Crystal record: Cu2MgSiS4 (Pc)

This crystal was derived from Cu2ZnSiS4 (Pc) by replacing Zn by Mg.

The DFT code relaxed the cell in HSE06, with the DFT code's soft PAW datasets, plane waves to 420 eV, Gaussian smearing of 0.02 eV, and energies, forces and stresses corrected to twice the k-points along each axis by r2SCAN's change. A copy was also relaxed with r2SCAN and the machine-learned potential PET-OMat-S.

Computing times, on virtual CPUs of a shared AMD EPYC server
Method | k-points | One run
HSE06 | 4×3×3 | 2 min on 2 CPUs
r2SCAN | 6×4×4 | 2.3 min on 1 CPU
r2SCAN+rVV10 | 6×4×4 | 52 s on 2 CPUs
HSE12s | 4×3×3 | 1.7 min on 2 CPUs
PET-OMat-S | n/a | under 1 s on 1 CPU
One run is the wall time to compute the 16-atom cell from scratch, at fixed geometry with those k-points, plus any analysis of its bands, orbitals and charges, which differs between methods. Semilocal runs correct the energies, forces and stresses of HSE06 and HSE12s for a coarse k-mesh, and a single run's time leaves them out.

The formation energy's elemental references include the S8 molecule. The HSE06 k-mesh is coarse, which can put its gap about 0.05 eV off.

Property | HSE06 | r2SCAN | PET-OMat-S
Band gap (eV) | 3.19 | 2.25 | n/a
Formation energy (eV/atom) | −0.857 | −0.859 | −0.706
Volume per atom (Å³) | 19.02 | 18.66 | 19.00
Bulk modulus (GPa) | n/a | n/a | 73

In HSE06 the gap is direct.

A sample of this composition has been made, with a cell that fits Pmn21 (Liu et al., 2013).

At 0 K, HSE06 finds no imaginary vibration at the zone centre.

The crystal is monoclinic (Pc). Its primitive cell in POSCAR format:
Cu2MgSiS4
1.0
6.2143 0 0.0049
0 6.5448 0
-6.2101 0 7.4767
Si S Cu Mg
2 8 4 2
Direct
0.5063 0.8277 0.5032
0.5063 0.1723 0.0032
0.1533 0.8279 0.4937
0.1533 0.1721 0.9937
0.8438 0.6687 0.739
0.8438 0.3313 0.239
0.6391 0.8685 0.0125
0.6391 0.1315 0.5125
0.3884 0.6827 0.2663
0.3884 0.3173 0.7663
0.0025 0.8498 0.0015
0.0025 0.1502 0.5015
0.7448 0.674 0.2503
0.7448 0.326 0.7503
0.257 0.6733 0.7567
0.257 0.3267 0.2567